Relaxed structures: BiSbTe3

In BiSbTe3, one Bi atom in 8 (6-fold site) was replaced by Zr, Sn or Pb. All runs used one cell of 40 atoms, in which the atoms and the lattice relaxed.

BiSbTe3 (Pmn21), relaxed in r2SCAN+D3(BJ):
{"group": "Pmn2_1", "cell": {"a": 4.293, "b": 13.042, "c": 12.247}, "sites": [["Bi", "2a", 0, 0.2701, 0.3279], ["Bi", "2a", 0, 0.6036, 0.5411], ["Sb", "2a", 0, 0.1102, 0.9531], ["Sb", "2a", 0, 0.7748, 0.1634], ["Te", "2a", 0, 0.1173, 0.5519], ["Te", "2a", 0, 0.3071, 0.8605], ["Te", "2a", 0, 0.4668, 0.202], ["Te", "2a", 0, 0.6235, 0.9582], ["Te", "2a", 0, 0.8078, 0.6381], ["Te", "2a", 0, 0.9615, 0.3038]]}

BiSbTe3 (Pmn21), relaxed in rVV10:
{"group": "Pmn2_1", "cell": {"a": 4.381, "b": 13.095, "c": 12.419}, "sites": [["Bi", "2a", 0, 0.2656, 0.3286], ["Bi", "2a", 0, 0.6025, 0.5432], ["Sb", "2a", 0, 0.1087, 0.9508], ["Sb", "2a", 0, 0.77, 0.1622], ["Te", "2a", 0, 0.1168, 0.5523], ["Te", "2a", 0, 0.3106, 0.8591], ["Te", "2a", 0, 0.4689, 0.2041], ["Te", "2a", 0, 0.6216, 0.9574], ["Te", "2a", 0, 0.8115, 0.6405], ["Te", "2a", 0, 0.9647, 0.3019]]}

BiSbTe3 (Pmn21), relaxed in r2SCAN+rVV10:
{"group": "Pmn2_1", "cell": {"a": 4.294, "b": 13.035, "c": 12.255}, "sites": [["Bi", "2a", 0, 0.2696, 0.3278], ["Bi", "2a", 0, 0.6032, 0.5413], ["Sb", "2a", 0, 0.1099, 0.953], ["Sb", "2a", 0, 0.774, 0.1633], ["Te", "2a", 0, 0.1174, 0.552], ["Te", "2a", 0, 0.3073, 0.8606], ["Te", "2a", 0, 0.467, 0.2024], ["Te", "2a", 0, 0.6232, 0.958], ["Te", "2a", 0, 0.8079, 0.6382], ["Te", "2a", 0, 0.9616, 0.3033]]}

Zr substituting for Bi (6-fold site) in BiSbTe3 (Pmn21), 1 in 8, relaxed in r2SCAN+D3(BJ):
40
Lattice="8.6668 0 0 0 -12.7386 -0.0105 -4.3334 -0.0095 -12.1506" pbc="T T T"
Te -2.161 -11.245 -11.543
Te 2.161 -11.245 -11.543
Bi -2.2 -5.126 -11.511
Bi 2.2 -5.126 -11.511
Sb 4.333 -9.722 -10.449
Sb 0 -9.796 -10.275
Te -2.295 -2.437 -10.301
Te 2.295 -2.437 -10.301
Te 0 -5.964 -9.592
Te 4.333 -5.703 -9.467
Te 4.333 -12.574 -8.507
Te 0 -12.312 -8.511
Zr 4.333 -2.943 -8.134
Bi 0 -3.365 -8.031
Te -2.213 -8.913 -7.787
Te 2.213 -8.913 -7.787
Sb -2.151 -11.5 -6.689
Sb 2.151 -11.5 -6.689
Te -2.363 -4.635 -6.727
Te 2.363 -4.635 -6.727
Bi 0 -7.712 -5.726
Bi 4.333 -7.705 -5.663
Te 4.333 -1.595 -5.431
Te 0 -1.533 -5.294
Te 0 -10.346 -4.485
Te 4.333 -10.338 -4.365
Sb 2.165 -3.02 -4.03
Sb 6.501 -3.02 -4.03
Te 2.131 -6.771 -3.714
Te 6.536 -6.771 -3.714
Te 2.171 -0.511 -2.394
Te 6.496 -0.511 -2.394
Bi 2.196 -9.319 -2.184
Bi 6.471 -9.319 -2.184
Te 0 -3.956 -1.654
Te 4.333 -3.941 -1.601
Sb 4.333 -1.312 -0.656
Te 4.333 -7.911 -0.587
Te 0 -7.873 -0.542
Sb 0 -1.406 -0.493

Zr substituting for Bi (6-fold site) in BiSbTe3 (Pmn21), 1 in 8, relaxed in rVV10:
40
Lattice="8.8303 0 0 0 -12.8419 -0.0163 -4.4152 -0.0149 -12.3362" pbc="T T T"
Te -2.215 -11.349 -11.698
Te 2.215 -11.349 -11.698
Bi -2.237 -5.195 -11.699
Bi 2.237 -5.195 -11.699
Sb 4.415 -9.76 -10.555
Sb 0 -9.845 -10.414
Te -2.336 -2.447 -10.442
Te 2.336 -2.447 -10.442
Te 0 -6.055 -9.737
Te 4.415 -5.775 -9.612
Te 4.415 -12.691 -8.649
Te 0 -12.448 -8.644
Zr 4.415 -2.968 -8.271
Bi 0 -3.362 -8.196
Te -2.254 -8.943 -7.929
Te 2.254 -8.943 -7.929
Te -2.417 -4.699 -6.861
Te 2.417 -4.699 -6.861
Sb -2.192 -11.592 -6.794
Sb 2.192 -11.592 -6.794
Bi 0 -7.743 -5.788
Bi 4.415 -7.746 -5.721
Te 4.415 -1.612 -5.536
Te 0 -1.551 -5.383
Te 0 -10.451 -4.537
Te 4.415 -10.453 -4.413
Sb 2.209 -3.103 -4.113
Sb 6.621 -3.103 -4.113
Te 2.171 -6.803 -3.748
Te 6.66 -6.803 -3.748
Te 2.217 -0.481 -2.46
Te 6.613 -0.481 -2.46
Bi 2.232 -9.442 -2.185
Bi 6.598 -9.442 -2.185
Te 0 -4.021 -1.7
Te 4.415 -3.999 -1.638
Sb 4.415 -1.307 -0.661
Te 4.415 -7.954 -0.604
Te 0 -7.912 -0.555
Sb 0 -1.374 -0.576

Sn substituting for Bi (6-fold site) in BiSbTe3 (Pmn21), 1 in 8, relaxed in r2SCAN+D3(BJ):
40
Lattice="8.559 0 0 0 -13.1777 -0.0005 -4.2795 -0.0003 -12.0988" pbc="T T T"
Bi -2.159 -5.205 -11.562
Bi 2.159 -5.205 -11.562
Te -2.144 -11.652 -11.511
Te 2.144 -11.652 -11.511
Te -2.146 -2.529 -10.402
Te 2.146 -2.529 -10.402
Sb 0 -10.233 -10.148
Sb 4.28 -10.228 -10.124
Te 0 -6.151 -9.638
Te 4.28 -6.145 -9.612
Te 0 -12.673 -8.443
Te 4.28 -12.669 -8.439
Bi 0 -3.576 -8.077
Sn 4.28 -3.605 -8.052
Te -2.137 -9.143 -7.787
Te 2.137 -9.143 -7.787
Sb -2.139 -11.706 -6.624
Sb 2.139 -11.706 -6.624
Te -2.146 -4.993 -6.529
Te 2.146 -4.993 -6.529
Bi 4.28 -7.957 -5.567
Bi 0 -7.926 -5.559
Te 0 -1.535 -5.463
Te 4.28 -1.529 -5.479
Te 0 -10.612 -4.379
Te 4.28 -10.626 -4.38
Sb 2.149 -2.951 -4.077
Sb 6.41 -2.951 -4.077
Te 2.145 -7.029 -3.596
Te 6.414 -7.029 -3.596
Te 2.159 -0.51 -2.391
Te 6.4 -0.51 -2.391
Bi 2.134 -9.616 -2.069
Bi 6.425 -9.616 -2.069
Te 0 -4.026 -1.745
Te 4.28 -4.037 -1.726
Sb 0 -1.454 -0.609
Te 0 -8.193 -0.487
Te 4.28 -8.199 -0.488
Sb 4.28 -1.52 -0.476

Sn substituting for Bi (6-fold site) in BiSbTe3 (Pmn21), 1 in 8, relaxed in rVV10:
40
Lattice="8.7408 0 0 0 -13.2605 0.0157 -4.3704 0.0146 -12.2532" pbc="T T T"
Bi -2.205 -5.237 -11.688
Bi 2.205 -5.237 -11.688
Te -2.189 -11.734 -11.645
Te 2.189 -11.734 -11.645
Te -2.182 -2.49 -10.522
Te 2.182 -2.49 -10.522
Sb 0 -10.245 -10.271
Sb 4.37 -10.24 -10.245
Te 0 -6.207 -9.739
Te 4.37 -6.196 -9.706
Te 0 -12.784 -8.558
Te 4.37 -12.783 -8.551
Bi 0 -3.54 -8.169
Sn 4.37 -3.54 -8.141
Te -2.182 -9.148 -7.895
Te 2.182 -9.148 -7.895
Sb -2.183 -11.784 -6.715
Sb 2.183 -11.784 -6.715
Te -2.185 -5.047 -6.619
Te 2.185 -5.047 -6.619
Bi 4.37 -7.99 -5.6
Bi 0 -7.946 -5.597
Te 0 -1.519 -5.536
Te 4.37 -1.495 -5.518
Te 0 -10.712 -4.401
Te 4.37 -10.734 -4.395
Sb 2.194 -3.003 -4.139
Sb 6.547 -3.003 -4.139
Te 2.191 -7.045 -3.603
Te 6.549 -7.045 -3.603
Te 2.194 -0.473 -2.432
Te 6.547 -0.473 -2.432
Bi 2.178 -9.718 -2.071
Bi 6.563 -9.718 -2.071
Te 0 -4.097 -1.788
Te 4.37 -4.108 -1.778
Sb 0 -1.459 -0.62
Te 0 -8.222 -0.477
Te 4.37 -8.227 -0.485
Sb 4.37 -1.515 -0.515

Pb substituting for Bi (6-fold site) in BiSbTe3 (Pmn21), 1 in 8, relaxed in r2SCAN+D3(BJ):
40
Lattice="8.5735 0 0 0 -13.1683 0.0144 -4.2868 0.0138 -12.1179" pbc="T T T"
Bi -2.165 -5.21 -11.574
Bi 2.165 -5.21 -11.574
Te -2.148 -11.649 -11.509
Te 2.148 -11.649 -11.509
Te -2.113 -2.521 -10.472
Te 2.113 -2.521 -10.472
Sb 0 -10.226 -10.15
Sb 4.287 -10.213 -10.135
Te 0 -6.146 -9.647
Te 4.287 -6.124 -9.63
Te 0 -12.66 -8.44
Te 4.287 -12.655 -8.43
Pb 4.287 -3.414 -8.078
Bi 0 -3.585 -8.041
Te -2.14 -9.125 -7.788
Te 2.14 -9.125 -7.788
Sb -2.138 -11.688 -6.619
Sb 2.138 -11.688 -6.619
Te -2.124 -4.99 -6.507
Te 2.124 -4.99 -6.507
Bi 0 -7.885 -5.557
Bi 4.287 -7.946 -5.568
Te 0 -1.512 -5.471
Te 4.287 -1.459 -5.389
Te 0 -10.588 -4.387
Te 4.287 -10.619 -4.391
Sb 2.146 -2.94 -4.078
Sb 6.428 -2.94 -4.078
Te 2.15 -7.039 -3.582
Te 6.423 -7.039 -3.582
Te 2.133 -0.499 -2.385
Te 6.441 -0.499 -2.385
Bi 2.136 -9.627 -2.068
Bi 6.437 -9.627 -2.068
Te 4.287 -4.031 -1.769
Te 0 -4.033 -1.75
Sb 0 -1.476 -0.576
Te 0 -8.218 -0.479
Te 4.287 -8.215 -0.48
Sb 4.287 -1.505 -0.536

Pb substituting for Bi (6-fold site) in BiSbTe3 (Pmn21), 1 in 8, relaxed in rVV10:
40
Lattice="8.7534 0 0 0 -13.2243 0.019 -4.3767 0.018 -12.2889" pbc="T T T"
Te -2.194 -11.706 -11.658
Te 2.194 -11.706 -11.658
Bi -2.209 -5.239 -11.721
Bi 2.209 -5.239 -11.721
Te -2.156 -2.482 -10.594
Te 2.156 -2.482 -10.594
Sb 0 -10.211 -10.295
Sb 4.377 -10.194 -10.281
Te 0 -6.201 -9.769
Te 4.377 -6.18 -9.74
Te 0 -12.749 -8.577
Te 4.377 -12.743 -8.563
Bi 0 -3.549 -8.164
Pb 4.377 -3.373 -8.197
Te -2.185 -9.112 -7.909
Te 2.185 -9.112 -7.909
Sb -2.181 -11.748 -6.731
Sb 2.181 -11.748 -6.731
Te -2.169 -5.037 -6.617
Te 2.169 -5.037 -6.617
Bi 4.377 -7.964 -5.61
Bi 0 -7.901 -5.608
Te 0 -1.506 -5.546
Te 4.377 -1.447 -5.454
Te 0 -10.679 -4.42
Te 4.377 -10.71 -4.419
Sb 2.191 -3.005 -4.153
Sb 6.563 -3.005 -4.153
Te 2.195 -7.041 -3.601
Te 6.559 -7.041 -3.601
Te 2.177 -0.463 -2.436
Te 6.576 -0.463 -2.436
Bi 2.181 -9.72 -2.082
Bi 6.573 -9.72 -2.082
Te 0 -4.1 -1.788
Te 4.377 -4.102 -1.804
Sb 0 -1.47 -0.603
Sb 4.377 -1.494 -0.573
Te 0 -8.222 -0.488
Te 4.377 -8.223 -0.496

Pb substituting for Bi (6-fold site) in BiSbTe3 (Pmn21), 1 in 8, relaxed in r2SCAN+rVV10:
40
Lattice="8.5756 0 0 0 -13.1617 0.0135 -4.2878 0.013 -12.1235" pbc="T T T"
Bi -2.165 -5.213 -11.577
Bi 2.165 -5.213 -11.577
Te -2.148 -11.643 -11.513
Te 2.148 -11.643 -11.513
Te -2.115 -2.52 -10.476
Te 2.115 -2.52 -10.476
Sb 0 -10.213 -10.155
Sb 4.288 -10.2 -10.139
Te 0 -6.145 -9.646
Te 4.288 -6.125 -9.628
Te 0 -12.657 -8.45
Te 4.288 -12.651 -8.439
Pb 4.288 -3.409 -8.084
Bi 0 -3.577 -8.048
Te -2.14 -9.119 -7.792
Te 2.14 -9.119 -7.792
Sb -2.138 -11.686 -6.625
Sb 2.138 -11.686 -6.625
Te -2.125 -4.992 -6.513
Te 2.125 -4.992 -6.513
Bi 0 -7.876 -5.558
Bi 4.288 -7.938 -5.568
Te 0 -1.513 -5.473
Te 4.288 -1.46 -5.392
Te 0 -10.584 -4.389
Te 4.288 -10.614 -4.392
Sb 2.147 -2.947 -4.081
Sb 6.429 -2.947 -4.081
Te 2.151 -7.034 -3.579
Te 6.425 -7.034 -3.579
Te 2.134 -0.498 -2.391
Te 6.442 -0.498 -2.391
Bi 2.137 -9.628 -2.07
Bi 6.439 -9.628 -2.07
Te 4.288 -4.032 -1.768
Te 0 -4.034 -1.75
Sb 0 -1.471 -0.579
Te 0 -8.209 -0.483
Te 4.288 -8.206 -0.484
Sb 4.288 -1.5 -0.539
